Computed properties of TlGaSSe (R3m)

This crystal was built from InGaSSe (R3m; itself made from InSe by substitution) by replacing In by Tl.

How was it computed?
The geometry is from PBE+D3(BJ) (VASP, 450 eV cutoff) under symmetry constraints. Single-point runs followed with the hybrid HSE06@PBE (GPAW) and rSCAN (VASP).

Computing times, on virtual CPUs of a shared server
Method | k-points | One run
PBE+D3(BJ) (VASP) | 10×10×10 | not given
rSCAN (VASP) | 10×10×10 | not given
HSE06@PBE (GPAW) | 6×6×6 | 26 min on 2 CPUs
One run is the wall time to compute the 4-atom cell from scratch, at fixed geometry with those k-points, plus any analysis of its bands, orbitals and charges, which differs between methods.

The HSE06@PBE k-mesh misses a band edge, which was reached by a step of 0.14 eV along the PBE+D3(BJ) bands. Spin-orbit coupling is left out of the properties listed below, though the crystal holds Tl. The formation energy's elemental references include the S8 molecule. A review of the runs doubts the band gap from HSE06@PBE (GPAW), as the step to a band edge, which was taken from another method's bands, may not hold here.

Where are the atoms?
The crystal is trigonal (R3m). Its primitive cell in extended XYZ format, in Å:
4
Lattice="-3.8419 0 0 -1.921 3.3272 0 1.921 -1.1091 -7.9603" pbc="T T T"
S -3.842 2.218 -3.749
Ga 0 0 -2.795
Se -1.921 1.109 -6.612
Tl 0 0 -0.161

What does the calculation predict?
Property | Method and value
Band gap (eV) | HSE06@PBE gives 0.00, rSCAN gives 0.27
Formation energy (eV/atom) | PBE+D3(BJ) gives −0.343
Volume per atom (Å³) | PBE+D3(BJ) gives 25.44